Relaxed structures: ZrAs

The crystal structure of ZrAs was changed from P63/mmc to NiAs type, wurtzite or rocksalt. The composition was held, and the atoms and the lattice relaxed within each structure's symmetry.

ZrAs (P63/mmc), started as NiAs type, relaxed in PBE (VASP):
{"group": "P6_3/mmc", "cell": {"a": 3.82, "c": 6.662}, "sites": [["As", "2c", "1/3", "2/3", 0.25], ["Zr", "2a", 0, 0, 0]]}

ZrAs (P63/mmc), started as wurtzite, relaxed in PBE (VASP):
{"group": "P6_3/mmc", "cell": {"a": 4.63, "c": 5.381}, "sites": [["As", "2c", "1/3", "2/3", 0.25], ["Zr", "2d", "1/3", "2/3", 0.75]]}
